Relaxed structures: CaVB4

In CaVB4, one V atom in 4 was replaced by Ti, Mn or Nb. All runs used one cell of 24 atoms, in which the atoms and the lattice relaxed.

CaVB4 (P6/mmm), relaxed in mBEEF (VASP):
{"group": "P6/mmm", "cell": {"a": 3.04, "c": 7.256}, "sites": [["B", "4h", "1/3", "2/3", 0.2904], ["Ca", "1a", 0, 0, 0], ["V", "1b", 0, 0, 0.5]]}

Ti substituting for V in CaVB4 (P6/mmm), 1 in 4, relaxed in r2SCAN (VASP):
{"group": "P6/mmm", "cell": {"a": 6.117, "c": 7.262}, "sites": [["B", "4h", "1/3", "2/3", 0.2893], ["B", "12o", 0.1681, 0.3362, 0.2889], ["Ca", "1a", 0, 0, 0], ["Ca", "3f", 0, 0.5, 0], ["Ti", "1b", 0, 0, 0.5], ["V", "3g", 0, 0.5, 0.5]]}

Ti substituting for V in CaVB4 (P6/mmm), 1 in 4, relaxed in PBEsol (GPAW):
{"group": "P6/mmm", "cell": {"a": 6.096, "c": 7.195}, "sites": [["B", "4h", "1/3", "2/3", 0.2888], ["B", "12o", 0.1679, 0.3358, 0.2888], ["Ca", "1a", 0, 0, 0], ["Ca", "3f", 0, 0.5, 0], ["Ti", "1b", 0, 0, 0.5], ["V", "3g", 0, 0.5, 0.5]]}

Ti substituting for V in CaVB4 (P6/mmm), 1 in 4, relaxed in mBEEF (VASP):
{"group": "P6/mmm", "cell": {"a": 6.108, "c": 7.276}, "sites": [["B", "4h", "1/3", "2/3", 0.2899], ["B", "12o", 0.1681, 0.3363, 0.2892], ["Ca", "1a", 0, 0, 0], ["Ca", "3f", 0, 0.5, 0], ["Ti", "1b", 0, 0, 0.5], ["V", "3g", 0, 0.5, 0.5]]}

Mn substituting for V in CaVB4 (P6/mmm), 1 in 4, relaxed in r2SCAN (VASP):
{"group": "P6/mmm", "cell": {"a": 6.07, "c": 7.208}, "sites": [["B", "4h", "1/3", "2/3", 0.2916], ["B", "12o", 0.1659, 0.3318, 0.2903], ["Ca", "1a", 0, 0, 0], ["Ca", "3f", 0, 0.5, 0], ["Mn", "1b", 0, 0, 0.5], ["V", "3g", 0, 0.5, 0.5]]}

Mn substituting for V in CaVB4 (P6/mmm), 1 in 4, relaxed in PBEsol (GPAW):
{"group": "P6/mmm", "cell": {"a": 6.052, "c": 7.144}, "sites": [["B", "4h", "1/3", "2/3", 0.2917], ["B", "12o", 0.1659, 0.3318, 0.2896], ["Ca", "1a", 0, 0, 0], ["Ca", "3f", 0, 0.5, 0], ["Mn", "1b", 0, 0, 0.5], ["V", "3g", 0, 0.5, 0.5]]}

Mn substituting for V in CaVB4 (P6/mmm), 1 in 4, relaxed in mBEEF (VASP):
{"group": "P6/mmm", "cell": {"a": 6.066, "c": 7.221}, "sites": [["B", "4h", "1/3", "2/3", 0.2916], ["B", "12o", 0.1658, 0.3317, 0.2907], ["Ca", "1a", 0, 0, 0], ["Ca", "3f", 0, 0.5, 0], ["Mn", "1b", 0, 0, 0.5], ["V", "3g", 0, 0.5, 0.5]]}

Nb substituting for V in CaVB4 (P6/mmm), 1 in 4, relaxed in r2SCAN (VASP):
{"group": "P6/mmm", "cell": {"a": 6.127, "c": 7.309}, "sites": [["B", "4h", "1/3", "2/3", 0.2892], ["B", "12o", 0.1688, 0.3377, 0.2854], ["Ca", "1a", 0, 0, 0], ["Ca", "3f", 0, 0.5, 0], ["Nb", "1b", 0, 0, 0.5], ["V", "3g", 0, 0.5, 0.5]]}

Nb substituting for V in CaVB4 (P6/mmm), 1 in 4, relaxed in PBEsol (GPAW):
{"group": "P6/mmm", "cell": {"a": 6.105, "c": 7.241}, "sites": [["B", "4h", "1/3", "2/3", 0.2884], ["B", "12o", 0.1686, 0.3373, 0.2853], ["Ca", "1a", 0, 0, 0], ["Ca", "3f", 0, 0.5, 0], ["Nb", "1b", 0, 0, 0.5], ["V", "3g", 0, 0.5, 0.5]]}

Nb substituting for V in CaVB4 (P6/mmm), 1 in 4, relaxed in mBEEF (VASP):
{"group": "P6/mmm", "cell": {"a": 6.113, "c": 7.326}, "sites": [["B", "4h", "1/3", "2/3", 0.2903], ["B", "12o", 0.1688, 0.3375, 0.2857], ["Ca", "1a", 0, 0, 0], ["Ca", "3f", 0, 0.5, 0], ["Nb", "1b", 0, 0, 0.5], ["V", "3g", 0, 0.5, 0.5]]}
